Relaxed structures: Ir2Al9

Films of Ir2Al9 with (001) faces were cut to different thicknesses. Each has the bulk's composition, and bare surfaces. The in-plane lattice was held at the bulk's, and all atoms relaxed.

Ir2Al9 (P21/c), relaxed in PBE:
{"group": "P2_1/c", "cell": {"a": 6.398, "b": 6.472, "c": 8.765, "beta": 95.02}, "sites": [["Al", "2b", 0.5, 0, 0], ["Al", "4e", 0.0995, 0.0197, 0.7294], ["Al", "4e", 0.1115, 0.6949, 0.5022], ["Al", "4e", 0.2881, 0.104, 0.4606], ["Al", "4e", 0.4018, 0.7149, 0.7731], ["Ir", "4e", 0.2359, 0.123, 0.1684]]}

The (001) surface of Ir2Al9 (P21/c), 4.4 Å film, relaxed in PBE:
11
Lattice="6.398 0 0 0 6.4717 0 0 0 17.0065" pbc="T T F"
Al 4.358 1.915 6.459
Al 0.543 2.723 6.603
Ir 2.19 0.943 7.193
Al 1.124 5.264 7.969
Al 3.966 0 8.503
Al 2.643 2.945 8.46
Al 5.289 3.527 8.547
Al 0.41 1.207 9.037
Ir 5.742 5.529 9.814
Al 0.991 3.749 10.404
Al 3.575 4.556 10.548

The (001) surface of Ir2Al9 (P21/c), 8.7 Å film, relaxed in PBE:
22
Lattice="6.398 0 0 0 6.4717 0 0 0 21.3726" pbc="T T F"
Al 0.638 2.895 6.586
Al 4.093 2.168 6.797
Ir 2.026 0.984 7.488
Al 1.127 5.15 8.035
Al 6.058 0.985 8.144
Al 3.744 5.881 8.297
Al 5.334 3.587 8.746
Al 2.456 2.912 8.958
Ir 5.722 5.742 9.92
Al 1.622 0.491 10.139
Al 4.837 1.563 10.582
Al 3.479 4.799 10.79
Al 0.296 3.727 11.234
Ir 2.593 2.506 11.453
Al 5.86 6.148 12.414
Al 2.981 0.351 12.627
Al 4.571 2.646 13.076
Al 2.258 4.221 13.229
Al 0.79 1.914 13.337
Ir 6.29 4.22 13.884
Al 4.222 5.404 14.576
Al 1.28 6.131 14.787

The (001) surface of Ir2Al9 (P21/c), 13.1 Å film, relaxed in PBE:
33
Lattice="6.398 0 0 0 6.4717 0 0 0 25.7387" pbc="T T F"
Al 4.258 1.949 6.592
Al 0.716 2.931 6.613
Ir 2.073 0.937 7.152
Al 1.29 5.192 8.222
Al 5.187 3.708 8.394
Al 3.813 6.239 8.388
Al 6.369 1.147 8.497
Al 2.583 2.583 8.867
Ir 5.708 5.666 9.935
Al 3.415 4.668 10.541
Al 0.338 3.426 10.569
Al 1.566 0.137 10.788
Al 4.779 1.406 10.845
Ir 2.515 2.434 11.413
Al 5.666 5.804 12.513
Al 0.427 1.946 12.87
Al 4.35 3.236 12.869
Al 1.874 4.526 12.869
Al 3.033 0.668 13.226
Ir 6.184 4.037 14.326
Al 3.92 5.066 14.893
Al 0.735 6.335 14.95
Al 5.285 1.803 15.198
Al 1.963 3.046 15.169
Ir 2.991 0.805 15.804
Al 6.116 3.888 16.872
Al 2.331 5.324 17.241
Al 3.512 2.764 17.345
Al 4.886 0.233 17.35
Al 1.012 1.28 17.517
Ir 0.228 5.535 18.586
Al 1.585 3.54 19.126
Al 4.441 4.522 19.146
